Relaxed structures: Cd5ZnSe6

In Cd5ZnSe6, every Se atom was replaced by S or Te. Each began in the structure of Cd5ZnSe6, and the atoms and the lattice relaxed within its symmetry.

Cd5ZnS6 (R3), relaxed in PBEsol (VASP):
{"group": "R3", "cell": {"a": 7.048, "c": 19.899}, "sites": [["Cd", "3a", 0, 0, 0.6695], ["Cd", "3a", 0, 0, 0.9953], ["Cd", "9b", 0.0076, 0.3344, 0.1672], ["S", "3a", 0, 0, 0.122], ["S", "3a", 0, 0, 0.4513], ["S", "3a", 0, 0, 0.7961], ["S", "9b", 0.0045, 0.3159, 0.2942], ["Zn", "3a", 0, 0, 0.3332]]}

Cd5ZnTe6 (R3), relaxed in PBEsol (VASP):
{"group": "R3", "cell": {"a": 7.85, "c": 22.322}, "sites": [["Cd", "3a", 0, 0, 0.0034], ["Cd", "3a", 0, 0, 0.3308], ["Cd", "9b", 0.001, 0.3394, 0.1659], ["Te", "3a", 0, 0, 0.2051], ["Te", "3a", 0, 0, 0.5475], ["Te", "3a", 0, 0, 0.8775], ["Te", "9b", 0.0176, 0.3472, 0.3732], ["Zn", "3a", 0, 0, 0.6666]]}

Cd5ZnS6 (R3), held on the lattice of Cd5ZnSe6, relaxed in PBEsol (VASP):
{"group": "R3", "cell": {"a": 7.361, "c": 20.842}, "sites": [["Cd", "3a", 0, 0, 0.6685], ["Cd", "3a", 0, 0, 0.9982], ["Cd", "9b", 0.0049, 0.3337, 0.1667], ["S", "3a", 0, 0, 0.1238], ["S", "3a", 0, 0, 0.4521], ["S", "3a", 0, 0, 0.7944], ["S", "9b", 0.0025, 0.3161, 0.2939], ["Zn", "3a", 0, 0, 0.3329]]}
